Trigonal W3HfSe6Te2 from first principles

W3HfSe6Te2 was derived from W3MoSe6Te2 (P3m1; itself made from WSe2 by substitution) by replacing Mo by Hf.

VASP relaxed the cell in PBE+D3(BJ), with PBE PAW potentials (Se, Te, Hf_pv, W_sv), a 500 eV cutoff, Gaussian smearing of 0.1 eV. That geometry also served for r2SCAN (GPAW).

Computing times, on virtual CPUs of a shared server
Method | k-points | One run
PBE+D3(BJ) (VASP) | 11×11×1 | not given
r2SCAN (GPAW) | 11×11×1 | 3.6 min on 8 CPUs
HSE06 (VASP) | 6×6×1 | not given
One run is the wall time to compute the 12-atom cell from scratch, at fixed geometry with those k-points, plus any analysis of its bands, orbitals and charges, which differs between methods.

The density of states is a broadened average over interpolated bands, and can be 20% or more from the value at the Fermi level itself.

data_W3HfSe6Te2
_symmetry_space_group_name_H-M 'P3m1'
_symmetry_Int_Tables_number 156
_cell_length_a 3.421
_cell_length_b 3.421
_cell_length_c 25.957
_cell_angle_alpha 90
_cell_angle_beta 90
_cell_angle_gamma 120
loop_
_atom_site_label
_atom_site_fract_x
_atom_site_fract_y
_atom_site_fract_z
Se1 0.6667 0.3333 0.811
Se2 0.3333 0.6667 0.696
Se3 0.6667 0.3333 0.945
Se4 0.3333 0.6667 0.0607
Se5 0.6667 0.3333 0.3022
Se6 0.3333 0.6667 0.1867
Hf1 0.3333 0.6667 0.878
Te1 0.3333 0.6667 0.5616
Te2 0.6667 0.3333 0.4367
W1 0.6667 0.3333 0.6336
W2 0.6667 0.3333 0.1238
W3 0.3333 0.6667 0.3646

Property | PBE+D3(BJ) | r2SCAN
Formation energy (eV/atom) | −0.536 | n/a
Volume per atom (Å³) | 21.92 | n/a
Density of states within 0.4 eV of E_F (states/eV per atom) | 0.14 | 0.10

It has no band gap in PBE+D3(BJ), and the states at the Fermi level are mainly Hf d, Se p and W d.